Relaxed structures: Cu2GeS3

In Cu2GeS3, one S atom in 15 (next to 3 Cu and 1 Ge) was replaced by P, Cl or As. All runs used one cell of 30 atoms, in which the atoms and the lattice relaxed.

Cu2GeS3 (Imm2), relaxed in HSE06:
{"group": "Imm2", "cell": {"a": 3.729, "b": 11.177, "c": 5.367}, "sites": [["Cu", "4d", 0, 0.3341, 0.0004], ["Ge", "2a", 0, 0, 0.0328], ["S", "2b", 0, 0.5, 0.2676], ["S", "4d", 0, 0.1657, 0.2504]]}

P substituting for S (next to 3 Cu and 1 Ge) in Cu2GeS3 (Imm2), 1 in 15, relaxed in r2SCAN:
30
Lattice="-5.5837 -5.5648 -2.6527 -5.5843 5.5667 -2.6554 7.4444 0.0009 -5.3061" pbc="T T T"
S -1.847 0.023 -9.341
Cu -1.857 -1.843 -7.976
Cu -1.845 1.877 -7.961
Cu 1.861 1.912 -7.951
Cu 1.864 -1.857 -7.927
S -3.722 -1.859 -6.669
S -0.007 -1.86 -6.654
S -3.716 1.868 -6.688
S 0.012 1.867 -6.65
S 3.721 1.875 -6.667
S 3.727 -1.851 -6.648
Ge -7.46 0.004 -5.456
Ge -3.731 0.009 -5.473
Ge -0.008 0.001 -5.449
Ge 3.75 0.023 -5.445
Cu -3.749 -3.698 -5.314
Cu -0.011 -3.7 -5.304
Cu -3.733 3.696 -5.303
Cu -0.005 3.718 -5.314
P -5.586 3.597 -4.077
S -5.585 -3.682 -3.978
S -1.88 -3.708 -4.02
S -5.585 -0.017 -4.034
S -1.892 0.001 -4.018
S 1.87 -0.001 -4.028
S 5.592 0.017 -4.025
S -1.863 3.699 -4.012
Cu -1.857 -1.873 -2.643
Cu -1.843 1.877 -2.643
Ge 0.004 -0.074 -0.246

P substituting for S (next to 3 Cu and 1 Ge) in Cu2GeS3 (Imm2), 1 in 15, relaxed in PBEsol:
30
Lattice="-5.5702 -5.5309 -2.6236 -5.5706 5.5318 -2.6247 7.4264 0.0002 -5.2465" pbc="T T T"
S -1.851 0.023 -9.209
Cu -1.856 -1.83 -7.885
Cu -1.839 1.863 -7.867
Cu 1.856 -1.845 -7.836
S 0.019 -5.514 -6.576
S -3.711 -1.869 -6.607
S -0.011 -1.868 -6.596
S 3.715 -1.861 -6.587
S -3.707 1.881 -6.628
S 0.015 1.88 -6.594
S 3.71 1.89 -6.611
Ge -7.445 0.002 -5.391
Ge -3.72 0.012 -5.404
Ge -0.01 0.003 -5.38
Ge 3.743 0.027 -5.38
Cu -3.742 -3.676 -5.253
Cu -3.709 3.679 -5.25
Cu 0.001 3.695 -5.254
Cu -0.009 -3.675 -5.243
P -5.572 3.553 -4.051
S -1.875 -3.663 -3.994
S -5.574 -0.02 -3.957
S 1.866 0 -3.952
S -1.852 3.653 -3.983
S -5.572 -3.642 -3.947
S -1.887 0 -3.936
Cu -1.865 -1.86 -2.622
Cu -5.57 1.866 -2.624
Cu -1.841 1.862 -2.612
Ge 0.004 -0.079 -0.238

P substituting for S (next to 3 Cu and 1 Ge) in Cu2GeS3 (Imm2), 1 in 15, relaxed in HSE06:
30
Lattice="-5.552 -5.6021 -2.6987 -5.5509 5.6025 -2.7017 7.4007 0.0021 -5.3979" pbc="T T T"
S -1.836 0.023 -9.541
Cu 1.872 -1.858 -8.066
Cu -1.843 -1.85 -8.118
Cu -1.838 1.88 -8.107
Cu 1.847 1.949 -8.056
S -3.706 -1.851 -6.762
S -3.697 1.853 -6.774
S 0.003 -1.851 -6.744
S 3.732 -1.841 -6.735
S 0.001 1.854 -6.73
S 3.706 1.856 -6.749
Ge -7.417 0.004 -5.56
Ge -3.711 0.003 -5.586
Ge -0.006 -0.004 -5.562
Ge 3.73 0.019 -5.55
Cu -3.733 -3.73 -5.411
Cu -0.013 -3.733 -5.403
Cu -3.726 3.723 -5.406
Cu -0.023 3.75 -5.4
S -5.55 -0.014 -4.154
S -1.869 -3.759 -4.063
S -1.872 0.004 -4.144
S 1.855 -0.001 -4.147
S 5.552 0.016 -4.133
P -5.556 3.632 -4.105
S -1.879 3.747 -4.05
S -5.55 -3.724 -4.015
Cu -1.833 -1.88 -2.707
Cu -1.823 1.884 -2.689
Ge 0.004 -0.061 -0.251

Cl substituting for S (next to 3 Cu and 1 Ge) in Cu2GeS3 (Imm2), 1 in 15, relaxed in r2SCAN:
30
Lattice="-5.7699 -5.5638 -2.6228 -5.7711 5.5584 -2.6093 7.698 -0.0073 -5.2408" pbc="T T T"
S -1.681 -0.012 -9.188
Cu -1.87 1.84 -7.851
Ge 1.931 -5.409 -7.753
Cu -1.884 -1.868 -7.839
Cu 1.923 1.629 -7.739
S -3.836 1.822 -6.668
S -3.832 -1.868 -6.643
S 0.029 -1.876 -6.596
S 3.814 -1.865 -6.575
S 0.016 1.869 -6.572
S 3.837 1.855 -6.58
Ge -7.623 -0.003 -5.378
Ge -3.814 -0.015 -5.424
Ge -0.015 -0.014 -5.394
Ge 3.761 -0.002 -5.355
Cu -3.61 3.667 -5.41
Cu -3.845 -3.683 -5.218
Cu -0.022 -3.708 -5.245
Cu -0.027 3.7 -5.197
S -5.763 -3.696 -4.001
S -1.918 -3.699 -3.987
S -5.697 -0.007 -4.026
S -1.924 0.031 -4.001
S 1.848 0.012 -3.97
Cl -5.782 3.752 -3.961
S 5.529 -0.013 -3.944
S -1.927 3.669 -3.932
Cu -2.171 -1.837 -2.771
Cu -5.771 -1.869 -2.636
Cu -1.927 1.839 -2.539

Cl substituting for S (next to 3 Cu and 1 Ge) in Cu2GeS3 (Imm2), 1 in 15, relaxed in PBEsol:
30
Lattice="-5.7322 -5.5319 -2.5993 -5.7331 5.525 -2.5833 7.646 -0.0083 -5.188" pbc="T T T"
S -1.704 -0.017 -9.074
Cu -1.878 -1.86 -7.758
Cu -1.872 1.825 -7.77
Ge 1.914 -5.378 -7.697
Cu 1.909 1.645 -7.668
S -3.81 -1.881 -6.59
S -3.814 1.829 -6.606
S 0.027 -1.888 -6.548
S 3.798 -1.878 -6.528
S 0.009 1.882 -6.525
S 3.815 1.865 -6.529
Ge -3.791 -0.021 -5.359
Ge -7.58 -0.005 -5.327
Ge -0.013 -0.013 -5.341
Ge 3.739 -0.005 -5.304
Cu -3.63 3.646 -5.332
Cu -3.818 -3.667 -5.175
Cu -0.016 -3.692 -5.192
Cu -0.025 3.677 -5.142
S -1.908 -3.659 -3.968
S -5.725 -3.643 -3.984
S -5.673 -0.011 -3.956
S -1.905 0.029 -3.932
S 1.842 0.012 -3.905
S 5.525 -0.015 -3.885
S -1.92 3.628 -3.912
Cl -5.74 3.685 -3.949
Cu -2.11 -1.831 -2.72
Cu -5.729 -1.851 -2.604
Cu -1.916 1.826 -2.525

Cl substituting for S (next to 3 Cu and 1 Ge) in Cu2GeS3 (Imm2), 1 in 15, relaxed in HSE06:
30
Lattice="-5.7614 -5.5954 -2.6621 -5.7633 5.5982 -2.664 7.6856 -0.0005 -5.3316" pbc="T T T"
S -1.779 -0.001 -9.414
Cu -1.901 -1.859 -7.969
Cu -1.881 1.848 -7.982
Ge 1.926 -5.417 -7.934
Cu 1.918 1.533 -7.816
S -3.841 1.823 -6.753
S 0.014 -1.851 -6.69
S -3.828 -1.848 -6.707
S 3.841 1.848 -6.668
S 0 1.851 -6.658
S 3.815 -1.853 -6.65
Cu -3.519 3.715 -5.562
Ge -7.64 0.006 -5.479
Ge -3.815 0.001 -5.522
Ge -0.017 -0.015 -5.487
Ge 3.794 0.007 -5.457
Cu -3.844 -3.707 -5.299
Cu -0.016 -3.729 -5.341
Cu -0.012 3.735 -5.288
S -5.703 -0.001 -4.147
S -1.93 0.036 -4.119
S 1.865 0.024 -4.098
S 5.63 -0.012 -4.076
S -1.907 -3.76 -4.044
S -5.76 -3.721 -4.027
S -1.913 3.727 -3.985
Cl -5.771 3.9 -3.927
Cu -2.261 -1.858 -2.886
Cu -5.755 -1.847 -2.659
Cu -1.927 1.859 -2.598

As substituting for S (next to 3 Cu and 1 Ge) in Cu2GeS3 (Imm2), 1 in 15, relaxed in r2SCAN:
30
Lattice="-5.6044 -5.5835 -2.6586 -5.6042 5.5837 -2.6595 7.4713 0.0005 -5.3157" pbc="T T T"
S -1.844 0.03 -9.348
Cu -1.864 -1.844 -7.99
Cu -1.839 1.883 -7.97
Cu 1.864 -1.852 -7.924
Cu 1.869 1.83 -7.912
S 0.014 -5.559 -6.676
S -3.731 -1.864 -6.68
S -0.015 -1.86 -6.659
S -3.727 1.861 -6.719
S 3.744 1.883 -6.67
S 3.728 -1.852 -6.643
S 0.012 1.869 -6.646
Ge -7.49 0 -5.466
Ge -3.749 0.009 -5.488
Ge -0.014 -0.001 -5.447
Ge 3.774 0.033 -5.446
Cu -3.645 3.709 -5.385
Cu -3.78 -3.707 -5.327
Cu -0.018 -3.703 -5.311
Cu 0.005 3.734 -5.322
As -5.606 3.572 -4.122
S -5.606 -3.674 -3.973
S -1.899 -3.734 -4.043
S -5.61 -0.03 -4.047
S -1.918 0.012 -4.024
S 1.884 0.011 -4.039
S -1.853 3.707 -4.012
Cu -1.967 -1.877 -2.719
Cu -1.845 1.883 -2.639
Ge 0.007 -0.04 -0.223

As substituting for S (next to 3 Cu and 1 Ge) in Cu2GeS3 (Imm2), 1 in 15, relaxed in PBEsol:
30
Lattice="-5.595 -5.5489 -2.6288 -5.595 5.5483 -2.6275 7.4591 -0.0007 -5.2544" pbc="T T T"
S -1.85 0.03 -9.214
Cu -1.865 -1.829 -7.895
Cu -1.834 1.869 -7.872
Cu 1.855 -1.84 -7.83
Cu 1.867 1.781 -7.822
S -3.722 1.874 -6.659
S 0.026 -5.525 -6.575
S -3.723 -1.874 -6.616
S -0.02 -1.868 -6.6
S 3.716 -1.862 -6.58
S 0.014 1.882 -6.589
S 3.736 1.9 -6.614
Ge -7.481 -0.002 -5.4
Ge -3.741 0.012 -5.416
Ge -0.016 0.001 -5.374
Ge 3.771 0.038 -5.378
Cu -3.774 -3.684 -5.262
Cu -0.016 -3.679 -5.25
Cu -3.626 3.69 -5.328
Cu 0.013 3.711 -5.259
As -5.595 3.524 -4.096
S -1.894 -3.689 -4.016
S -5.604 -0.034 -3.972
S 1.883 0.013 -3.963
S -1.841 3.659 -3.982
S -5.597 -3.634 -3.943
S -1.915 0.012 -3.941
Cu -1.976 -1.867 -2.692
Cu -1.844 1.868 -2.606
Ge 0.008 -0.045 -0.216

As substituting for S (next to 3 Cu and 1 Ge) in Cu2GeS3 (Imm2), 1 in 15, relaxed in HSE06:
30
Lattice="-5.5671 -5.6204 -2.7052 -5.5653 5.6204 -2.7088 7.4205 0.0029 -5.4118" pbc="T T T"
S -1.831 0.032 -9.556
Cu 1.875 -1.851 -8.066
Cu -1.848 -1.848 -8.137
Cu -1.828 1.885 -8.122
Cu 1.854 1.861 -8.034
S -3.712 -1.854 -6.776
S -0.003 -1.849 -6.752
S -3.706 1.847 -6.81
S 3.726 1.866 -6.757
S 3.734 -1.839 -6.73
S 0.001 1.858 -6.728
Ge -7.44 0.003 -5.573
Ge -3.723 0.005 -5.606
Ge -0.01 -0.003 -5.567
Ge 3.749 0.033 -5.555
Cu -3.631 3.742 -5.498
Cu -3.761 -3.737 -5.424
Cu -0.021 -3.736 -5.414
Cu -0.017 3.77 -5.41
S -5.566 -0.027 -4.171
S -1.891 0.018 -4.155
S 1.866 0.013 -4.159
As -5.572 3.598 -4.161
S -1.884 -3.786 -4.085
S 5.567 0.025 -4.129
S -5.565 -3.715 -4.007
S -1.872 3.756 -4.049
Cu -1.947 -1.878 -2.79
Cu -1.821 1.89 -2.684
Ge 0.006 -0.033 -0.234
